Relaxed structures: AsF3

Hydrostatic pressure was applied to AsF3. The atoms and the lattice relaxed at each pressure.

AsF3 (Pna21), relaxed in r2SCAN+D3(BJ) (our DFT code) (doubtful):
{"group": "Pna2_1", "cell": {"a": 6.807, "b": 5.064, "c": 7.186}, "sites": [["As", "4a", 0.2081, 0.0414, 0.5006], ["F", "4a", 0.0628, 0.4079, 0.9471], ["F", "4a", 0.1872, 0.8169, 0.1095], ["F", "4a", 0.189, 0.872, 0.7115]]}

AsF3 (Pna21), relaxed in rVV10 (our DFT code):
{"group": "Pna2_1", "cell": {"a": 6.64, "b": 5.084, "c": 7.168}, "sites": [["As", "4a", 0.2072, 0.0348, 0.4994], ["F", "4a", 0.0543, 0.3923, 0.9401], ["F", "4a", 0.1752, 0.8135, 0.1119], ["F", "4a", 0.1886, 0.8615, 0.7173]]}

AsF3 (Pna21), relaxed in HSE06+D3(BJ) (our DFT code):
{"group": "Pna2_1", "cell": {"a": 6.934, "b": 5.183, "c": 7.285}, "sites": [["As", "4a", 0.2121, 0.0346, 0.5034], ["F", "4a", 0.067, 0.3995, 0.9469], ["F", "4a", 0.1817, 0.8005, 0.109], ["F", "4a", 0.1938, 0.8673, 0.7094]]}

AsF3 (Pna21), relaxed in PBEsol+D3 (SIESTA):
{"group": "Pna2_1", "cell": {"a": 6.436, "b": 4.891, "c": 7.002}, "sites": [["As", "4a", 0.2005, 0.0375, 0.4946], ["F", "4a", 0.0478, 0.3918, 0.9383], ["F", "4a", 0.1743, 0.8291, 0.1122], ["F", "4a", 0.1842, 0.8634, 0.7236]]}

AsF3 (Pna21), at 1.5 GPa, relaxed in r2SCAN+D3(BJ) (our DFT code):
{"group": "Pna2_1", "cell": {"a": 6.587, "b": 4.922, "c": 7.02}, "sites": [["As", "4a", 0.2048, 0.0434, 0.4976], ["F", "4a", 0.0561, 0.4094, 0.9449], ["F", "4a", 0.1871, 0.8713, 0.7152], ["F", "4a", 0.1879, 0.827, 0.1111]]}

AsF3 (Pna21), at 1.5 GPa, relaxed in rVV10 (our DFT code):
{"group": "Pna2_1", "cell": {"a": 6.46, "b": 4.963, "c": 7.028}, "sites": [["As", "4a", 0.2032, 0.037, 0.4962], ["F", "4a", 0.0482, 0.3961, 0.9387], ["F", "4a", 0.1779, 0.8233, 0.1136], ["F", "4a", 0.1865, 0.8617, 0.7202]]}

AsF3 (Pna21), at 1.5 GPa, relaxed in HSE06+D3(BJ) (our DFT code):
{"group": "Pna2_1", "cell": {"a": 6.651, "b": 5.0, "c": 7.068}, "sites": [["As", "4a", 0.2076, 0.0387, 0.4995], ["F", "4a", 0.0586, 0.4041, 0.9446], ["F", "4a", 0.1841, 0.8151, 0.1112], ["F", "4a", 0.1906, 0.867, 0.7135]]}

AsF3 (Pna21), at 1.5 GPa, relaxed in PBEsol+D3 (SIESTA):
{"group": "Pna2_1", "cell": {"a": 6.296, "b": 4.788, "c": 6.888}, "sites": [["As", "4a", 0.1967, 0.0389, 0.4915], ["F", "4a", 0.0424, 0.3943, 0.9368], ["F", "4a", 0.1754, 0.8367, 0.1141], ["F", "4a", 0.1831, 0.8634, 0.7263]]}

AsF3 (Pna21), at 3 GPa, relaxed in r2SCAN+D3(BJ) (our DFT code):
{"group": "Pna2_1", "cell": {"a": 6.447, "b": 4.836, "c": 6.915}, "sites": [["As", "4a", 0.2026, 0.0442, 0.4956], ["F", "4a", 0.052, 0.4095, 0.9432], ["F", "4a", 0.1861, 0.8703, 0.7175], ["F", "4a", 0.1877, 0.8322, 0.1125]]}

AsF3 (Pna21), at 3 GPa, relaxed in rVV10 (our DFT code):
{"group": "Pna2_1", "cell": {"a": 6.341, "b": 4.882, "c": 6.935}, "sites": [["As", "4a", 0.2002, 0.038, 0.4939], ["F", "4a", 0.0443, 0.3976, 0.9377], ["F", "4a", 0.1791, 0.8292, 0.1148], ["F", "4a", 0.1853, 0.8616, 0.7223]]}

AsF3 (Pna21), at 3 GPa, relaxed in HSE06+D3(BJ) (our DFT code):
{"group": "Pna2_1", "cell": {"a": 6.488, "b": 4.894, "c": 6.942}, "sites": [["As", "4a", 0.2048, 0.0405, 0.497], ["F", "4a", 0.0538, 0.4056, 0.9431], ["F", "4a", 0.1849, 0.8227, 0.1126], ["F", "4a", 0.1888, 0.8667, 0.716]]}

AsF3 (Pna21), at 3 GPa, relaxed in PBEsol+D3 (SIESTA):
{"group": "Pna2_1", "cell": {"a": 6.202, "b": 4.72, "c": 6.806}, "sites": [["As", "4a", 0.194, 0.04, 0.489], ["F", "4a", 0.0389, 0.396, 0.9358], ["F", "4a", 0.1758, 0.8413, 0.1158], ["F", "4a", 0.1823, 0.8633, 0.7281]]}

AsF3 (Pna21), at 4.5 GPa, relaxed in r2SCAN+D3(BJ) (our DFT code) (doubtful):
{"group": "Pna2_1", "cell": {"a": 6.346, "b": 4.77, "c": 6.836}, "sites": [["As", "4a", 0.2008, 0.0448, 0.494], ["F", "4a", 0.0489, 0.4094, 0.9419], ["F", "4a", 0.1854, 0.8697, 0.7193], ["F", "4a", 0.1876, 0.8362, 0.1135]]}

AsF3 (Pna21), at 4.5 GPa, relaxed in rVV10 (our DFT code):
{"group": "Pna2_1", "cell": {"a": 6.252, "b": 4.819, "c": 6.864}, "sites": [["As", "4a", 0.1977, 0.0386, 0.4921], ["F", "4a", 0.0415, 0.3983, 0.9369], ["F", "4a", 0.1799, 0.8334, 0.1158], ["F", "4a", 0.1844, 0.8616, 0.724]]}

AsF3 (Pna21), at 4.5 GPa, relaxed in HSE06+D3(BJ) (our DFT code):
{"group": "Pna2_1", "cell": {"a": 6.374, "b": 4.818, "c": 6.853}, "sites": [["As", "4a", 0.2025, 0.0417, 0.4951], ["F", "4a", 0.0504, 0.4062, 0.9419], ["F", "4a", 0.1852, 0.8279, 0.1136], ["F", "4a", 0.1876, 0.8664, 0.718]]}

AsF3 (Pna21), at 4.5 GPa, relaxed in PBEsol+D3 (SIESTA):
{"group": "Pna2_1", "cell": {"a": 6.133, "b": 4.666, "c": 6.737}, "sites": [["As", "4a", 0.1904, 0.0406, 0.4867], ["F", "4a", 0.0375, 0.3969, 0.9353], ["F", "4a", 0.1773, 0.8453, 0.1167], ["F", "4a", 0.1808, 0.8641, 0.73]]}
